Relaxed structures: Ga3Al5P4As4

One point defect at a time was put into Ga3Al5P4As4: Al vacancy (site 3 of 5); P vacancy (site 3 of 4); Al-on-Ga antisite (next to 1 As and 3 P). The perfect cell has 48 atoms. Its lattice was held, and the atoms relaxed.

A neutral Al vacancy (site 3 of 5) in Ga3Al5P4As4 (R3m), 48-atom cell, spin-polarized, relaxed in r2SCAN:
47
Lattice="-5.9104 -3.4124 0 -5.9104 3.4124 0 0 2.2749 -25.7363" pbc="T T T"
As -9.851 1.139 -25.015
As -5.91 1.138 -25.012
As -1.97 1.139 -25.015
Ga -9.851 1.138 -22.568
Ga -5.91 1.138 -22.565
Ga -1.97 1.138 -22.568
As -7.882 0 -21.706
As -3.939 0 -21.706
As -5.91 3.415 -21.706
Al -7.881 0.001 -19.239
Al -3.94 0.001 -19.239
Al -5.91 3.414 -19.239
As -5.91 -1.131 -18.394
As -7.877 2.274 -18.394
As -3.944 2.274 -18.394
Al -5.91 -1.124 -15.912
Al -7.869 2.27 -15.913
Al -3.951 2.27 -15.913
P -9.851 1.139 -15.213
P -5.91 1.139 -15.192
P -1.97 1.139 -15.213
Al -9.858 1.132 -12.846
Al -1.963 1.132 -12.846
P -7.95 -0.043 -12.058
P -3.871 -0.043 -12.058
P -5.91 3.467 -12.067
Al -7.869 0.006 -9.716
Al -3.952 0.006 -9.716
Al -5.91 3.4 -9.725
As -7.882 2.278 -8.851
As -3.939 2.278 -8.851
As -5.91 -1.142 -8.85
Ga -5.91 -1.139 -6.401
Ga -7.882 2.278 -6.402
Ga -3.939 2.278 -6.402
P -9.85 1.139 -5.633
P -5.91 1.139 -5.638
P -1.97 1.139 -5.633
Al -9.85 1.139 -3.265
Al -5.91 1.139 -3.266
Al -1.97 1.139 -3.265
P -7.88 0.001 -2.507
P -3.941 0.001 -2.507
P -5.91 3.413 -2.507
Ga -7.88 0.001 -0.141
Ga -3.941 0.001 -0.141
Ga -5.91 3.413 -0.141

A neutral Al vacancy (site 3 of 5) in Ga3Al5P4As4 (R3m), 48-atom cell, spin-polarized, relaxed in PBEsol (doubtful):
47
Lattice="-5.9022 -3.4077 0 -5.9022 3.4077 0 0 2.2718 -25.6913" pbc="T T T"
As -9.837 1.136 -24.966
As -5.902 1.136 -24.958
As -1.968 1.136 -24.966
Ga -9.837 1.137 -22.517
Ga -5.902 1.137 -22.504
Ga -1.968 1.137 -22.517
As -7.874 -0.001 -21.64
As -3.931 -0.001 -21.64
As -5.902 3.414 -21.64
Al -7.874 -0.001 -19.16
Al -3.93 -0.001 -19.16
Al -5.902 3.415 -19.16
As -5.902 -1.12 -18.306
As -7.858 2.267 -18.307
As -3.947 2.267 -18.307
Al -5.902 -1.086 -15.805
Al -7.828 2.25 -15.806
Al -3.976 2.25 -15.806
P -9.837 1.138 -15.171
P -1.968 1.138 -15.171
P -5.902 1.138 -14.963
Al -9.837 1.135 -12.797
Al -1.967 1.135 -12.797
P -7.842 0.015 -12.127
P -3.963 0.015 -12.127
P -5.902 3.372 -12.13
Al -7.856 0.006 -9.788
Al -3.949 0.006 -9.788
Al -5.902 3.389 -9.79
As -5.902 -1.141 -8.875
As -7.872 2.271 -8.875
As -3.933 2.271 -8.875
Ga -5.902 -1.141 -6.427
Ga -7.873 2.273 -6.427
Ga -3.932 2.273 -6.427
P -9.837 1.135 -5.651
P -5.902 1.135 -5.659
P -1.968 1.135 -5.651
Al -9.837 1.135 -3.282
Al -5.902 1.135 -3.286
Al -1.968 1.135 -3.282
P -7.869 -0.001 -2.515
P -3.936 -0.001 -2.515
P -5.902 3.407 -2.515
Ga -7.868 0 -0.15
Ga -3.937 0 -0.15
Ga -5.902 3.408 -0.15

A neutral P vacancy (site 3 of 4) in Ga3Al5P4As4 (R3m), 48-atom cell, spin-polarized, relaxed in r2SCAN:
47
Lattice="-5.9104 -3.4124 0 -5.9104 3.4124 0 0 2.2749 -25.7363" pbc="T T T"
As -5.91 0.996 -25.092
As -7.885 4.457 -25.081
As -3.936 4.457 -25.081
Ga -9.854 1.076 -22.622
Ga -5.91 1.056 -22.629
Ga -1.967 1.076 -22.622
As -5.91 3.344 -21.762
As -7.884 -0.06 -21.75
As -3.937 -0.06 -21.75
Al -7.881 -0.018 -19.281
Al -3.94 -0.018 -19.281
Al -5.91 3.393 -19.288
As -5.91 -1.152 -18.412
As -7.88 2.262 -18.414
As -3.941 2.262 -18.414
Al -5.91 -1.106 -15.938
Al -7.88 2.305 -15.944
Al -3.941 2.305 -15.944
P -9.85 1.171 -15.169
P -5.91 1.178 -15.161
P -1.971 1.171 -15.169
Al -9.853 1.205 -12.78
Al -5.91 1.219 -12.769
Al -1.968 1.205 -12.78
P -7.875 0.069 -12.01
P -3.946 0.069 -12.01
P -5.91 3.508 -11.976
Al -7.837 0.087 -9.625
Al -3.984 0.087 -9.625
Al -5.91 3.607 -9.573
As -7.871 2.381 -8.826
As -3.95 2.381 -8.826
As -5.91 -0.963 -8.581
Ga -7.978 2.412 -6.405
Ga -3.843 2.412 -6.405
Ga -5.91 -0.739 -5.986
P -9.852 1.218 -5.608
P -1.969 1.218 -5.608
Al -5.91 0.866 -3.568
Al -9.832 0.992 -3.269
Al -1.989 0.992 -3.269
P -5.91 3.181 -2.682
P -7.856 -0.142 -2.558
P -3.965 -0.142 -2.558
Ga -5.91 3.258 -0.271
Ga -7.858 -0.096 -0.187
Ga -3.963 -0.096 -0.187

A neutral P vacancy (site 3 of 4) in Ga3Al5P4As4 (R3m), 48-atom cell, spin-polarized, relaxed in PBEsol:
47
Lattice="-5.9022 -3.4077 0 -5.9022 3.4077 0 0 2.2718 -25.6913" pbc="T T T"
As -5.902 1.009 -25.057
As -7.878 4.471 -25.049
As -3.927 4.471 -25.049
Ga -9.839 1.086 -22.593
Ga -5.902 1.064 -22.598
Ga -1.966 1.086 -22.593
As -7.873 -0.05 -21.718
As -3.931 -0.05 -21.718
As -5.902 3.349 -21.735
Al -7.87 -0.017 -19.251
Al -3.935 -0.017 -19.251
Al -5.902 3.39 -19.261
As -5.902 -1.15 -18.375
As -7.868 2.259 -18.378
As -3.937 2.259 -18.378
Al -5.902 -1.112 -15.902
Al -7.868 2.294 -15.909
Al -3.936 2.294 -15.909
P -9.835 1.16 -15.137
P -5.902 1.167 -15.126
P -1.969 1.16 -15.137
Al -9.838 1.186 -12.752
Al -1.966 1.186 -12.752
Al -5.902 1.2 -12.736
P -7.866 0.05 -11.98
P -3.939 0.05 -11.98
P -5.902 3.486 -11.952
Al -7.825 0.063 -9.597
Al -3.979 0.063 -9.597
Al -5.902 3.586 -9.557
As -7.853 2.355 -8.794
As -3.951 2.355 -8.794
As -5.902 -0.985 -8.544
Ga -7.923 2.4 -6.369
Ga -3.881 2.4 -6.369
Ga -5.902 -0.74 -5.975
P -9.829 1.215 -5.6
P -1.975 1.215 -5.6
Al -5.902 0.902 -3.607
Al -9.818 1.006 -3.261
Al -1.986 1.006 -3.261
P -5.902 3.193 -2.682
P -7.834 -0.117 -2.569
P -3.971 -0.117 -2.569
Ga -5.902 3.27 -0.282
Ga -7.841 -0.074 -0.202
Ga -3.964 -0.074 -0.202

A neutral Al-on-Ga antisite (next to 1 As and 3 P) in Ga3Al5P4As4 (R3m), 48-atom cell, relaxed in r2SCAN:
48
Lattice="-5.9104 -3.4124 0 -5.9104 3.4124 0 0 2.2749 -25.7363" pbc="T T T"
As -9.851 1.137 -25.018
As -5.91 1.137 -25.018
As -1.97 1.137 -25.018
Ga -9.851 1.138 -22.573
Ga -5.91 1.138 -22.574
Ga -1.97 1.138 -22.574
As -7.88 0 -21.72
As -3.94 0 -21.72
As -5.91 3.412 -21.72
Al -7.88 0 -19.266
Al -3.94 0 -19.266
Al -5.91 3.412 -19.266
As -5.91 -1.137 -18.414
As -7.881 2.275 -18.414
As -3.94 2.275 -18.414
Al -5.91 -1.138 -15.957
Al -7.881 2.275 -15.957
Al -3.94 2.275 -15.958
P -9.851 1.137 -15.2
P -5.91 1.137 -15.2
P -1.97 1.137 -15.2
Al -9.851 1.137 -12.823
Al -5.91 1.138 -12.823
Al -1.97 1.138 -12.823
P -7.88 0 -12.063
P -3.94 -0.001 -12.063
P -5.911 3.413 -12.063
Al -7.882 -0.001 -9.688
Al -3.94 0.001 -9.688
Al -5.909 3.412 -9.688
As -5.91 -1.138 -8.839
As -7.881 2.275 -8.839
As -3.94 2.275 -8.835
Ga -5.91 -1.137 -6.385
Ga -7.881 2.275 -6.385
Al -3.94 2.275 -6.385
P -9.851 1.138 -5.625
P -5.911 1.137 -5.625
P -1.969 1.137 -5.625
Al -9.851 1.14 -3.252
Al -5.912 1.136 -3.252
Al -1.968 1.136 -3.252
P -7.881 0 -2.501
P -3.94 0.001 -2.501
P -5.91 3.412 -2.501
Ga -7.881 0 -0.132
Ga -3.94 0 -0.132
Ga -5.91 3.412 -0.132

A neutral Al-on-Ga antisite (next to 1 As and 3 P) in Ga3Al5P4As4 (R3m), 48-atom cell, relaxed in PBEsol:
48
Lattice="-5.9022 -3.4077 0 -5.9022 3.4077 0 0 2.2718 -25.6913" pbc="T T T"
As -9.837 1.136 -24.978
As -5.902 1.136 -24.979
As -1.967 1.136 -24.979
Ga -9.837 1.136 -22.538
Ga -5.902 1.136 -22.538
Ga -1.967 1.136 -22.538
As -7.87 0 -21.686
As -3.935 0 -21.686
As -5.902 3.408 -21.686
Al -7.87 0 -19.234
Al -3.935 0 -19.234
Al -5.902 3.408 -19.234
As -5.902 -1.136 -18.377
As -7.87 2.272 -18.377
As -3.935 2.272 -18.377
Al -5.902 -1.136 -15.923
Al -7.87 2.272 -15.923
Al -3.935 2.272 -15.923
P -9.837 1.136 -15.17
P -5.902 1.136 -15.17
P -1.968 1.136 -15.17
Al -9.837 1.136 -12.798
Al -5.902 1.136 -12.798
Al -1.968 1.136 -12.798
P -7.869 0 -12.043
P -3.935 -0.001 -12.043
P -5.903 3.408 -12.043
Al -7.871 -0.001 -9.673
Al -3.935 0.001 -9.673
Al -5.901 3.407 -9.673
As -5.902 -1.136 -8.818
As -7.87 2.272 -8.818
As -3.935 2.272 -8.817
Ga -5.902 -1.136 -6.369
Ga -7.87 2.272 -6.369
Al -3.935 2.272 -6.368
P -9.837 1.14 -5.617
P -5.906 1.134 -5.617
P -1.964 1.134 -5.617
Al -9.837 1.138 -3.247
Al -5.904 1.135 -3.247
Al -1.965 1.135 -3.247
P -7.871 0 -2.499
P -3.935 0.001 -2.499
P -5.901 3.407 -2.499
Ga -7.87 0 -0.137
Ga -3.935 0 -0.137
Ga -5.902 3.407 -0.137
